Relaxed structures: Bi2Sb2SeTe5

The amount of I in a sheet of Bi2Sb2SeTe5 was varied, by putting it in place of one Te atom (next to 1 Bi and 2 Sb) in cells of 20 and 10 atoms. In each cell the atoms and the in-plane lattice relaxed.

A sheet of Bi2Sb2SeTe5, relaxed in r2SCAN+D4 (VASP):
10
Lattice="0 -7.4211 0 4.2774 0 0 0 0 20.4004" pbc="T T F"
Te 2.139 -1.313 6.489
Te 0 -4.921 6.592
Sb 0 -2.473 8.224
Bi 2.139 -6.265 8.317
Te 2.139 -3.711 10.2
Se 0 0 10.2
Bi 2.139 -1.156 12.083
Sb 0 -4.948 12.177
Te 0 -2.5 13.808
Te 2.139 -6.108 13.911

I substituting for Te (next to 1 Bi and 2 Sb) in a sheet of Bi2Sb2SeTe5, 10% I, relaxed in PBE (VASP):
20
Lattice="-8.8665 0 0 4.4333 -7.5048 0 0 0 20.4004" pbc="T T F"
Te -6.65 -1.367 6.523
Te -4.463 -4.996 6.637
Te 0.03 -4.996 6.637
Te -2.217 -1.41 6.575
Sb -4.463 -2.484 8.245
Sb 0.03 -2.484 8.245
Bi -2.217 -6.365 8.25
Bi 2.217 -6.341 8.344
Te 2.217 -3.756 10.217
Se -8.848 -0.009 10.183
Se -4.452 -0.009 10.183
Te -2.217 -3.768 10.284
Bi -2.217 -1.188 12.008
Sb -4.35 -4.955 12.099
Sb -0.083 -4.955 12.099
Bi -6.65 -1.15 12.082
Te -4.409 -2.507 13.741
Te -0.024 -2.507 13.741
Te -2.217 -6.083 13.843
I 2.217 -6.213 14.066

I substituting for Te (next to 1 Bi and 2 Sb) in a sheet of Bi2Sb2SeTe5, 20% I, relaxed in PBE (VASP):
10
Lattice="0 -7.4703 0 4.5696 0 0 0 0 20.4004" pbc="T T F"
Te 2.285 -1.433 6.611
Te 0 -5.042 6.718
Sb 0 -2.512 8.204
Bi 2.285 -6.412 8.353
Se 0 -7.461 10.2
Te 2.285 -3.728 10.282
Sb 0 -4.815 11.971
Bi 2.285 -1.145 12.025
Te 0 -2.431 13.674
I 2.285 -6.106 13.965

I substituting for Te (next to 1 Bi and 2 Sb) in a sheet of Bi2Sb2SeTe5, 20% I, relaxed in r2SCAN+D4 (VASP):
10
Lattice="0 -7.3435 0 4.528 0 0 0 0 20.4004" pbc="T T F"
Te 2.264 -1.429 6.613
Te 0 -4.993 6.719
Sb 0 -2.494 8.196
Bi 2.264 -6.318 8.371
Se 0 -0.001 10.186
Te 2.264 -3.66 10.284
Sb 0 -4.707 11.971
Bi 2.264 -1.085 12.012
Te 0 -2.359 13.658
I 2.264 -6.002 13.992
